Computed properties of Re5FeCo4 (P4/mmm)

This crystal was derived from Mn5FeCo4 (P4/mmm) by replacing Mn by Re.

Method
The DFT code relaxed the cell in PBEsol, with the DFT code's soft PAW datasets, plane waves to 420 eV, Gaussian smearing of 0.1 eV. A copy was also relaxed with the machine-learned potential SevenNet-l3i5.

Computing times, on virtual CPUs of a shared Intel Xeon server
Method | k-points | One run
PBEsol | 10×10×2 | 3.2 min on 1 CPU
SevenNet-l3i5 | n/a | under 1 s on 1 CPU
PBEsol+DMFT (w2dynamics) | 12×12×4 | not given
One run is the wall time to compute the 10-atom cell from scratch, at fixed geometry with those k-points, plus any analysis of its bands, orbitals and charges, which differs between methods. DMFT's k-points and times are for primitive cells, which can have fewer atoms, and one run covers its bands and all the iterations of its loop.

A machine-learned potential finds that this structure, once disturbed, distorts and gains at least 307 meV per atom. Bulk Re5FeCo4 was computed with parallel spins. At its relaxed geometry under PBEsol, the lower of two antiparallel starts ends within 15 meV per magnetic atom, so the true order is left open.

Properties
Property | Method and value
Formation energy (eV/atom) | SevenNet-l3i5 gives 0.165
Volume per atom (Å³) | SevenNet-l3i5 gives 12.83

r2SCAN in a DFT program has no result, as it relaxes the crystal to another structure. The hybrid HSE06 in a DFT program has no result, as its electronic state failed the program's own checks. Dynamical mean-field theory (PBEsol+DMFT in w2dynamics; U = 7.3 eV and J = 0.88 eV on Co d; U = 6.6 eV and J = 0.82 eV on Fe d) describes the paramagnet at 600 K. Such results depend on U and J. The paramagnet is a metal whose carriers scatter off the localised d electrons of Fe, so no mass enhancement is given. It has unscreened d moments of up to 1.4 μB.

Stability
At 0 K, SevenNet-l3i5 finds it unstable against strain. In PBEsol it is unstable against its elements.

Structure
{"space_group": "P4/mmm (No. 123)", "abc_angstrom": [3.089, 3.089, 13.013], "angles": [90, 90, 90], "sites": [["Re", "1a", 0, 0, 0], ["Re", "2g", 0, 0, 0.1986], ["Re", "2g", 0, 0, 0.3977], ["Fe", "1d", 0.5, 0.5, 0.5], ["Co", "2h", 0.5, 0.5, 0.0983], ["Co", "2h", 0.5, 0.5, 0.297]]}